Crystal record: Sr2Al2O5 (C2/m)

This crystal was modelled from Sr2Sc2O5 (C2/m) by replacing Sc by Al.

We optimised the atoms and lattice with plane-wave HSE06 in our DFT code, keeping the symmetry. We then ran RPA@r2SCAN (VASP) on the result. For comparison we relaxed it with r2SCAN (our DFT code).

Computing times, on virtual CPUs of a shared AMD EPYC server
Method | k-points | One run
HSE06 (our DFT code) | 6×6×4 | 60 s on 2 CPUs
r2SCAN (our DFT code) | 7×7×5 | 48 s on 1 CPU
SCAN (VASP) | 7×7×5 | not given
RPA@r2SCAN (VASP) | n/a | not given
HSE06+BSE (VASP) | 6×6×4 | not given
One run is the wall time to compute the 9-atom cell from scratch, at fixed geometry with those k-points, plus any analysis of its bands, orbitals and charges, which differs between methods. Semilocal runs correct the energies, forces and stresses of HSE06 (our DFT code) for a coarse k-mesh, and a single run's time leaves them out. The time of a method with +BSE in its name includes its semilocal bands and screening, but not the run whose gap it borrows. The RPA's time for a cell covers about twenty starts of its program, on the primitive cell and several k-meshes, which count as one run.

The RPA's numerical error is about 5 meV per atom in a crystal with a clear gap and 15 in one without, or at times three times that, so it doesn't resolve smaller differences.

Method | Band gap (eV) | Formation energy (eV/atom) | Volume per atom (Å³) | Harmonic-mean electron mass (m_e)
HSE06 | 5.66 | −2.969 | 12.74 | n/a
r2SCAN | 4.74 | −3.151 | 12.74 | 0.394
RPA@r2SCAN | n/a | −3.214 | n/a | n/a

In HSE06 the gap is nearly direct. Excitons were added by the Bethe-Salpeter equation (HSE06+BSE, in VASP), on PBEsol bands moved rigidly to the gap of HSE06. The equation's k-mesh and limited bands can put its refractive index 5% off, or 10% near the absorption edge. HSE06's gap is often 1 to 3 eV too narrow in a wide-gap crystal, and about 1 eV in a thin film, which puts the excitons too low by as much, and an index up to 15% too high. In HSE06+BSE, the mean refractive index at 589 nm is 1.92.

At 0 K, HSE06 finds no imaginary vibration at the zone centre.

The crystal is monoclinic (C2/m). Its primitive cell in JSON:
{"lattice_angstrom": [[5.1924, -1.9006, 0.3162], [5.1924, 1.9006, 0.3162], [-1.8122, 0.0, 5.697]], "species": ["O", "O", "O", "O", "O", "Al", "Al", "Sr", "Sr"], "fractional": [[0.0, 0.0, 0.0], [0.1452, 0.1452, 0.5982], [0.8548, 0.8548, 0.4018], [0.3277, 0.3277, 0.0545], [0.6723, 0.6723, 0.9455], [0.1526, 0.1526, 0.8948], [0.8474, 0.8474, 0.1052], [0.3958, 0.3958, 0.6707], [0.6042, 0.6042, 0.3293]]}